Relaxed structures: Zr2PtNiSi4

Biaxial strain was applied to Zr2PtNiSi4 in the (100) plane. Positive strain is tensile. Indices refer to the conventional cell of the ordered crystal (Pm). The atoms and the rest of the lattice relaxed, so that the only stress is the imposed one.

Zr2PtNiSi4 (Pm), relaxed in r2SCAN (VASP):
{"group": "Pm", "cell": {"a": 6.039, "b": 3.055, "c": 6.882, "beta": 90.21}, "sites": [["Ni", "1a", 0.5038, 0, 0.3137], ["Pt", "1a", 0.0069, 0, 0.1825], ["Si", "1a", 0.1777, 0, 0.5062], ["Si", "1a", 0.6634, 0, 0.9964], ["Si", "1b", 0.3385, 0.5, 0.0876], ["Si", "1b", 0.8135, 0.5, 0.4161], ["Zr", "1b", 0.498, 0.5, 0.6934], ["Zr", "1b", 0.9981, 0.5, 0.804]]}

Zr2PtNiSi4 (Pm), relaxed in PBEsol (VASP):
{"group": "Pm", "cell": {"a": 6.058, "b": 2.981, "c": 6.874, "beta": 90.21}, "sites": [["Ni", "1a", 0.5055, 0, 0.3161], ["Pt", "1a", 0.008, 0, 0.1804], ["Si", "1a", 0.1792, 0, 0.504], ["Si", "1a", 0.6656, 0, 0.9973], ["Si", "1b", 0.3365, 0.5, 0.0859], ["Si", "1b", 0.8106, 0.5, 0.419], ["Zr", "1b", 0.4967, 0.5, 0.6946], ["Zr", "1b", 0.9979, 0.5, 0.8027]]}

Zr2PtNiSi4 (Pm), -1.5% biaxial strain in the (100) plane, relaxed in r2SCAN (VASP):
{"group": "Pm", "cell": {"a": 6.128, "b": 3.01, "c": 6.779, "beta": 90.19}, "sites": [["Ni", "1a", 0.5049, 0, 0.3151], ["Pt", "1a", 0.0071, 0, 0.1814], ["Si", "1a", 0.1795, 0, 0.5059], ["Si", "1a", 0.6637, 0, 0.9973], ["Si", "1b", 0.3383, 0.5, 0.0869], ["Si", "1b", 0.8119, 0.5, 0.4173], ["Zr", "1b", 0.4976, 0.5, 0.6917], ["Zr", "1b", 0.9971, 0.5, 0.8043]]}

Zr2PtNiSi4 (Pm), -1.5% biaxial strain in the (100) plane, relaxed in PBEsol (VASP):
{"group": "Pm", "cell": {"a": 6.148, "b": 2.936, "c": 6.77, "beta": 90.22}, "sites": [["Ni", "1a", 0.506, 0, 0.3173], ["Pt", "1a", 0.0083, 0, 0.1796], ["Si", "1a", 0.1807, 0, 0.5038], ["Si", "1a", 0.666, 0, 0.9985], ["Si", "1b", 0.3367, 0.5, 0.0848], ["Si", "1b", 0.8091, 0.5, 0.42], ["Zr", "1b", 0.4963, 0.5, 0.693], ["Zr", "1b", 0.9969, 0.5, 0.8031]]}

Zr2PtNiSi4 (Pm), +1.5% biaxial strain in the (100) plane, relaxed in r2SCAN (VASP):
{"group": "Pm", "cell": {"a": 5.957, "b": 3.101, "c": 6.985, "beta": 90.2}, "sites": [["Ni", "1a", 0.5033, 0, 0.3117], ["Pt", "1a", 0.0063, 0, 0.1846], ["Si", "1a", 0.177, 0, 0.5066], ["Si", "1a", 0.6631, 0, 0.9953], ["Si", "1b", 0.3382, 0.5, 0.0886], ["Si", "1b", 0.8144, 0.5, 0.4148], ["Zr", "1b", 0.4986, 0.5, 0.6946], ["Zr", "1b", 0.9991, 0.5, 0.804]]}

Zr2PtNiSi4 (Pm), +1.5% biaxial strain in the (100) plane, relaxed in PBEsol (VASP):
{"group": "Pm", "cell": {"a": 5.974, "b": 3.025, "c": 6.977, "beta": 90.22}, "sites": [["Ni", "1a", 0.5047, 0, 0.3146], ["Pt", "1a", 0.0079, 0, 0.1818], ["Si", "1a", 0.1783, 0, 0.5044], ["Si", "1a", 0.6656, 0, 0.9964], ["Si", "1b", 0.3363, 0.5, 0.0868], ["Si", "1b", 0.8111, 0.5, 0.4175], ["Zr", "1b", 0.4972, 0.5, 0.6964], ["Zr", "1b", 0.9989, 0.5, 0.8021]]}

Zr2PtNiSi4 (Pm), +3% biaxial strain in the (100) plane, relaxed in r2SCAN (VASP):
{"group": "Pm", "cell": {"a": 5.882, "b": 3.147, "c": 7.088, "beta": 90.23}, "sites": [["Ni", "1a", 0.5021, 0, 0.3093], ["Pt", "1a", 0.0063, 0, 0.1869], ["Si", "1a", 0.1765, 0, 0.5074], ["Si", "1a", 0.6634, 0, 0.9946], ["Si", "1b", 0.3379, 0.5, 0.0891], ["Si", "1b", 0.8141, 0.5, 0.4128], ["Zr", "1b", 0.0002, 0.5, 0.8042], ["Zr", "1b", 0.4995, 0.5, 0.6956]]}

Zr2PtNiSi4 (Pm), +3% biaxial strain in the (100) plane, relaxed in PBEsol (VASP):
{"group": "Pm", "cell": {"a": 5.894, "b": 3.07, "c": 7.08, "beta": 90.25}, "sites": [["Ni", "1a", 0.5037, 0, 0.3124], ["Pt", "1a", 0.0077, 0, 0.184], ["Si", "1a", 0.1778, 0, 0.5051], ["Si", "1a", 0.6659, 0, 0.9954], ["Si", "1b", 0.336, 0.5, 0.0876], ["Si", "1b", 0.811, 0.5, 0.4159], ["Zr", "1b", 0.4981, 0.5, 0.6978], ["Zr", "1b", 0.9998, 0.5, 0.8019]]}

Zr2PtNiSi4 (Pm), +3% biaxial strain in the (100) plane, other dimensions held, relaxed in r2SCAN (VASP):
{"group": "Pm", "cell": {"a": 6.039, "b": 3.147, "c": 7.088, "beta": 90.21}, "sites": [["Ni", "1a", 0.5005, 0, 0.3084], ["Pt", "1a", 0.0048, 0, 0.1878], ["Si", "1a", 0.1786, 0, 0.5075], ["Si", "1a", 0.6651, 0, 0.9954], ["Si", "1b", 0.337, 0.5, 0.089], ["Si", "1b", 0.8136, 0.5, 0.4125], ["Zr", "1b", 0.0003, 0.5, 0.8052], ["Zr", "1b", 0.5, 0.5, 0.6942]]}

Zr2PtNiSi4 (Pm), +3% biaxial strain in the (100) plane, other dimensions held, relaxed in PBEsol (VASP):
{"group": "Pm", "cell": {"a": 6.058, "b": 3.07, "c": 7.08, "beta": 90.21}, "sites": [["Ni", "1a", 0.503, 0, 0.312], ["Pt", "1a", 0.0066, 0, 0.1844], ["Si", "1a", 0.1799, 0, 0.5048], ["Si", "1a", 0.6674, 0, 0.9964], ["Si", "1b", 0.3346, 0.5, 0.0878], ["Si", "1b", 0.8101, 0.5, 0.4153], ["Zr", "1b", 0.4985, 0.5, 0.6962], ["Zr", "1b", 0.9998, 0.5, 0.8031]]}
